Relaxed structures: HfTi3Bi2P2

In HfTi3Bi2P2, every Hf atom was replaced by Sc, Zr or Ta. Each began in the structure of HfTi3Bi2P2, and the atoms and the lattice relaxed within its symmetry.

HfTi3Bi2P2 (P3m1), relaxed in PBEsol (VASP):
{"group": "P3m1", "cell": {"a": 3.672, "c": 12.932}, "sites": [["Bi", "1a", 0, 0, 0.6511], ["Bi", "1b", "1/3", "2/3", 0.1639], ["Hf", "1a", 0, 0, 0.0005], ["P", "1c", "2/3", "1/3", 0.4063], ["P", "1c", "2/3", "1/3", 0.894], ["Ti", "1a", 0, 0, 0.3137], ["Ti", "1b", "1/3", "2/3", 0.4993], ["Ti", "1b", "1/3", "2/3", 0.8027]]}

HfTi3Bi2P2 (P3m1), relaxed in LDA (our DFT code):
{"group": "P3m1", "cell": {"a": 3.641, "c": 12.808}, "sites": [["Bi", "1a", 0, 0, 0.651], ["Bi", "1b", "1/3", "2/3", 0.1641], ["Hf", "1a", 0, 0, 0.0007], ["P", "1c", "2/3", "1/3", 0.4065], ["P", "1c", "2/3", "1/3", 0.8937], ["Ti", "1a", 0, 0, 0.3136], ["Ti", "1b", "1/3", "2/3", 0.4997], ["Ti", "1b", "1/3", "2/3", 0.8021]]}

HfTi3Bi2P2 (P3m1), relaxed in r2SCAN+rVV10 (VASP):
{"group": "P3m1", "cell": {"a": 3.708, "c": 12.949}, "sites": [["Bi", "1a", 0, 0, 0.6513], ["Bi", "1b", "1/3", "2/3", 0.1633], ["Hf", "1a", 0, 0, 0.0004], ["P", "1c", "2/3", "1/3", 0.4062], ["P", "1c", "2/3", "1/3", 0.8949], ["Ti", "1a", 0, 0, 0.3127], ["Ti", "1b", "1/3", "2/3", 0.4997], ["Ti", "1b", "1/3", "2/3", 0.8029]]}

HfTi3Bi2P2 (P3m1), relaxed in SCAN+rVV10 (VASP):
{"group": "P3m1", "cell": {"a": 3.688, "c": 12.874}, "sites": [["Bi", "1a", 0, 0, 0.6512], ["Bi", "1b", "1/3", "2/3", 0.1629], ["Hf", "1a", 0, 0, 0.0015], ["P", "1c", "2/3", "1/3", 0.4062], ["P", "1c", "2/3", "1/3", 0.8953], ["Ti", "1a", 0, 0, 0.3117], ["Ti", "1b", "1/3", "2/3", 0.5008], ["Ti", "1b", "1/3", "2/3", 0.8018]]}

ScTi3Bi2P2 (P3m1), relaxed in PBEsol (VASP):
{"group": "P3m1", "cell": {"a": 3.647, "c": 13.245}, "sites": [["Bi", "1a", 0, 0, 0.6493], ["Bi", "1b", "1/3", "2/3", 0.1661], ["P", "1c", "2/3", "1/3", 0.4078], ["P", "1c", "2/3", "1/3", 0.8925], ["Sc", "1a", 0, 0, 0.0006], ["Ti", "1a", 0, 0, 0.3173], ["Ti", "1b", "1/3", "2/3", 0.4991], ["Ti", "1b", "1/3", "2/3", 0.7987]]}

ScTi3Bi2P2 (P3m1), relaxed in LDA (our DFT code):
{"group": "P3m1", "cell": {"a": 3.615, "c": 13.099}, "sites": [["Bi", "1a", 0, 0, 0.6493], ["Bi", "1b", "1/3", "2/3", 0.1658], ["P", "1c", "2/3", "1/3", 0.4076], ["P", "1c", "2/3", "1/3", 0.8929], ["Sc", "1a", 0, 0, 0.0011], ["Ti", "1a", 0, 0, 0.3167], ["Ti", "1b", "1/3", "2/3", 0.4994], ["Ti", "1b", "1/3", "2/3", 0.7986]]}

ZrTi3Bi2P2 (P3m1), relaxed in PBEsol (VASP):
{"group": "P3m1", "cell": {"a": 3.678, "c": 12.988}, "sites": [["Bi", "1a", 0, 0, 0.6505], ["Bi", "1b", "1/3", "2/3", 0.1658], ["P", "1c", "2/3", "1/3", 0.4072], ["P", "1c", "2/3", "1/3", 0.8915], ["Ti", "1a", 0, 0, 0.3149], ["Ti", "1b", "1/3", "2/3", 0.4997], ["Ti", "1b", "1/3", "2/3", 0.8012], ["Zr", "1a", 0, 0, 0.0007]]}

ZrTi3Bi2P2 (P3m1), relaxed in LDA (our DFT code):
{"group": "P3m1", "cell": {"a": 3.649, "c": 12.861}, "sites": [["Bi", "1a", 0, 0, 0.6504], ["Bi", "1b", "1/3", "2/3", 0.1661], ["P", "1c", "2/3", "1/3", 0.4074], ["P", "1c", "2/3", "1/3", 0.8911], ["Ti", "1a", 0, 0, 0.3149], ["Ti", "1b", "1/3", "2/3", 0.5001], ["Ti", "1b", "1/3", "2/3", 0.8006], ["Zr", "1a", 0, 0, 0.0009]]}

TaTi3Bi2P2 (P3m1), relaxed in PBEsol (VASP):
{"group": "P3m1", "cell": {"a": 3.649, "c": 12.785}, "sites": [["Bi", "1a", 0, 0, 0.6536], ["Bi", "1b", "1/3", "2/3", 0.1566], ["P", "1c", "2/3", "1/3", 0.4052], ["P", "1c", "2/3", "1/3", 0.8992], ["Ta", "1a", 0, 0, 0.9973], ["Ti", "1a", 0, 0, 0.312], ["Ti", "1b", "1/3", "2/3", 0.499], ["Ti", "1b", "1/3", "2/3", 0.8085]]}

TaTi3Bi2P2 (P3m1), relaxed in LDA (our DFT code):
{"group": "P3m1", "cell": {"a": 3.621, "c": 12.659}, "sites": [["Bi", "1a", 0, 0, 0.6535], ["Bi", "1b", "1/3", "2/3", 0.1571], ["P", "1c", "2/3", "1/3", 0.4054], ["P", "1c", "2/3", "1/3", 0.8989], ["Ta", "1a", 0, 0, 0.9975], ["Ti", "1a", 0, 0, 0.3118], ["Ti", "1b", "1/3", "2/3", 0.4993], ["Ti", "1b", "1/3", "2/3", 0.808]]}

TaTi3Bi2P2 (P3m1), relaxed in r2SCAN+rVV10 (VASP):
{"group": "P3m1", "cell": {"a": 3.681, "c": 12.82}, "sites": [["Bi", "1a", 0, 0, 0.6538], ["Bi", "1b", "1/3", "2/3", 0.1561], ["P", "1c", "2/3", "1/3", 0.405], ["P", "1c", "2/3", "1/3", 0.9001], ["Ta", "1a", 0, 0, 0.9971], ["Ti", "1a", 0, 0, 0.3113], ["Ti", "1b", "1/3", "2/3", 0.4994], ["Ti", "1b", "1/3", "2/3", 0.8086]]}

TaTi3Bi2P2 (P3m1), relaxed in SCAN+rVV10 (VASP):
{"group": "P3m1", "cell": {"a": 3.669, "c": 12.707}, "sites": [["Bi", "1a", 0, 0, 0.6537], ["Bi", "1b", "1/3", "2/3", 0.156], ["P", "1c", "2/3", "1/3", 0.4053], ["P", "1c", "2/3", "1/3", 0.9004], ["Ta", "1a", 0, 0, 0.9975], ["Ti", "1a", 0, 0, 0.3109], ["Ti", "1b", "1/3", "2/3", 0.5001], ["Ti", "1b", "1/3", "2/3", 0.8075]]}
